ZrFe4SiGe (Cmmm)

ZrFe4SiGe was derived from ZrFe4Si2 (P42/mnm) by replacing 50% of the Si by Ge in an ordered pattern.

Structure relaxed by PBEsol in our DFT code. Relaxed separately: the hybrid HSE06 (our DFT code), the machine-learned potential MACE-MPA-0 and r2SCAN (our DFT code).

Computing times, on virtual CPUs of a shared AMD EPYC server
Method | k-points | One run
PBEsol (our DFT code) | 5×5×8 | 1.8 min on 1 CPU
r2SCAN (our DFT code) | 5×5×8 | 56 s on 2 CPUs
rMS-RPBEl (VASP) | 5×5×8 | not given
HSE06 (our DFT code) | 5×5×8 | 84 s on 16 CPUs
HISS (our DFT code) | 5×5×8 | 97 s on 16 CPUs
MACE-MPA-0 | n/a | under 1 s on 1 CPU
PBEsol+DMFT (w2dynamics) | 10×6×6 | not given
One run is the wall time to compute the 14-atom cell from scratch, at fixed geometry with those k-points, plus any analysis of its bands, orbitals and charges, which differs between methods. DMFT's k-points and times are for primitive cells, which can have fewer atoms, and one run covers its bands and all the iterations of its loop.

HSE06 tends to make a metal's bands too wide and its moments too large, so a GGA is often nearer to measurement. The density of states is a broadened average over interpolated bands, and can be 20% or more from the value at the Fermi level itself. The spins were started parallel, and another order may lie lower.

Formation energy (eV/atom): PBEsol gives −0.483, MACE-MPA-0 gives −0.393
Spin moment per atom (μB): PBEsol gives 0.48, HSE06 gives 1.59, r2SCAN gives 1.36
Volume per atom (Å³): PBEsol gives 12.59, MACE-MPA-0 gives 13.19
Bulk modulus (GPa): PBEsol gives 209, MACE-MPA-0 gives 162
Density of states within 0.4 eV of E_F (states/eV per atom): PBEsol gives 0.93, HSE06 gives 0.37, r2SCAN gives 0.65
Shear modulus (GPa): PBEsol gives 99, MACE-MPA-0 gives 63
Debye temperature from elasticity (K): PBEsol gives 507, MACE-MPA-0 gives 410

It has no band gap in PBEsol, and the states at the Fermi level are mainly Fe d. It has none in HSE06 or HISS either. Dynamical mean-field theory (PBEsol+DMFT in w2dynamics; U = 6.6 eV and J = 0.82 eV on Fe d) describes the paramagnet at 600 K. Such results depend on U and J. The paramagnet is a Fermi liquid. It has a mass enhancement of 1.9 and no large unscreened d moment.

At 0 K, PBEsol finds no imaginary vibration at the zone centre, though r2SCAN finds it unstable against strain.

The crystal is orthorhombic (Cmmm). Its primitive cell in extended XYZ format, in Å:
14
Lattice="6.8922 -0.0503 0 -0.0503 6.8922 0 0 0 3.711" pbc="T T T"
Ge 1.948 1.948 0
Ge 4.894 4.894 0
Si 1.461 5.381 1.855
Si 5.381 1.461 1.855
Fe 0.958 4.073 0
Fe 5.884 2.769 0
Fe 6.281 4.39 1.855
Fe 0.561 2.452 1.855
Fe 4.39 6.281 1.855
Fe 2.452 0.561 1.855
Fe 2.769 5.884 0
Fe 4.073 0.958 0
Zr 0 0 0
Zr 3.421 3.421 1.855